Crystal record: Sc2SeP (R-3m)

This crystal was modelled from Sc2SeS (R-3m) by replacing S by P.

The geometry is from r2SCAN (our DFT code, 500 eV cutoff) under symmetry constraints. Values from PBEsol (our DFT code) follow a separate relaxation.

Computing times, on virtual CPUs of a shared AMD EPYC server
Method | k-points | One run
r2SCAN (our DFT code) | 12×12×12 | 49 s on 1 CPU
PBEsol (our DFT code) | 12×12×12 | 29 s on 1 CPU
SCAN (VASP) | 12×12×12 | not given
SCAN+rVV10 (VASP) | 12×12×12 | not given
HSE06 (our DFT code) | 10×10×10 | 40 s on 8 CPUs
One run is the wall time to compute the 4-atom cell from scratch, at fixed geometry with those k-points, plus any analysis of its bands, orbitals and charges, which differs between methods.

The formation energy's elemental references include orthorhombic P. The plasma energy is the unscreened one, from the bands' slopes on the Fermi surface, which was sampled on a fine grid of its own, and not on the k-mesh. It is not the plasmon's energy, which is shifted by transitions between bands. Among metals that have been measured, Drude fits to optical data mostly come within 10% of such values for simple and noble metals. They are up to about 40% lower for transition metals and their compounds, and lower still for strongly correlated ones. The mean over directions is a root mean square. The resistivity is only the part that phonons cause in a perfect, ordered crystal, by the Boltzmann equation with harmonic phonons and no thermal expansion. In tests, half of 74 compounds measured 1.1 to 2 times r2SCAN's value, or 1.2 to 2.1 times PBEsol's, in part from their defects. A quarter measured more, carbides often several times as much, and a few about a third less than was computed. The mean over directions is the inverse of the mean conductivity, and is near a polycrystal's value.

Trigonal, R-3m (No. 166, hexagonal axes), with a = 3.789 Å, c = 18.920 Å
P 3b (0, 0, 1/2)
Sc 6c (0, 0, 0.2419)
Se 3a (0, 0, 0)

At 0 K, r2SCAN finds no imaginary vibration in a supercell of 256 atoms.

Method | Formation energy (eV/atom) | Volume per atom (Å³) | Resistivity from phonons at 300 K (mean over directions), in μΩ cm | Drude plasma energy (mean over directions), in eV
r2SCAN | −1.869 | 19.61 | 17.9 | 4.42
PBEsol | −1.710 | 18.91 | 16.5 | 4.57

It has no band gap in r2SCAN, and the states at the Fermi level are mainly Sc d. It has none in HSE06 either.